Crystal record: Mo2CrB2 (P4/mbm)

The starting structure is Materials Project mp-1206931.

VASP relaxed the atoms and the lattice in PBE, with PBE PAW potentials (B, Cr_pv, Mo_pv), a 520 eV cutoff, Gaussian smearing of 0.1 eV and 5×5×9 k-points along the computed cell's own vectors. The spins are collinear and spin–orbit coupling is left out, so no moment has an orbital part. An atom's moment is the part within a sphere round it, so the atoms' moments needn't add up to the cell's.

Computing times, on virtual CPUs of a shared Intel Xeon server
Method | k-points | Work | Runs | Total CPU time
PBE (VASP) | 5×5×9 | 1 cell of 10 atoms, relaxed | 6 | 1.8 h
A total includes any relaxation, mostly from another method's geometry, and further runs for band edges, spin states, other properties or references, whose cells and meshes can differ.

The PBE formation energy is against the pure elements, each relaxed by the same method, and has no fitted corrections. In a test on known compounds, such values lay typically 0.05 eV per atom from measured enthalpies, and over 0.18 in one case of ten. It doesn't show whether the crystal is stable against other compounds.

Property | Method and value
Net spin moment of the 10-atom cell | PBE gives 0.00 μB
Formation energy | PBE gives −0.456 eV/atom
Volume | PBE gives 10.59 Å³ per atom

In PBE the state given has no atom with a moment of 0.1 μB or more, and no gap or one of under 0.1 eV. Its spins started with sizes of 3 μB on Cr. The crystal was first relaxed from a start with parallel spins, and two other patterns of signs were then tried at that geometry. Both ended with much the same moments as the first. An order that wasn't tried may lie lower. The relaxation kept the symmetry of the atoms and their starting spins. Any distortions of under 0.02 Å were then averaged out.

The crystal is tetragonal (P4/mbm). Its 10-atom cell in JSON:
{"lattice_angstrom": [[5.823, 0.0, 0.0], [0.0, 5.823, 0.0], [0.0, 0.0, 3.1244]], "species": ["B", "B", "B", "B", "Cr", "Cr", "Mo", "Mo", "Mo", "Mo"], "fractional": [[0.6144, 0.1144, 0.0], [0.3856, 0.8856, 0.0], [0.1144, 0.3856, 0.0], [0.8856, 0.6144, 0.0], [0.5, 0.5, 0.0], [0.0, 0.0, 0.0], [0.1768, 0.6768, 0.5], [0.8232, 0.3232, 0.5], [0.6768, 0.8232, 0.5], [0.3232, 0.1768, 0.5]]}

Spin moments in μB, in the same order of atoms:
PBE: 0.00 0.00 0.00 0.00 0.00 0.00 0.00 0.00 0.00 0.00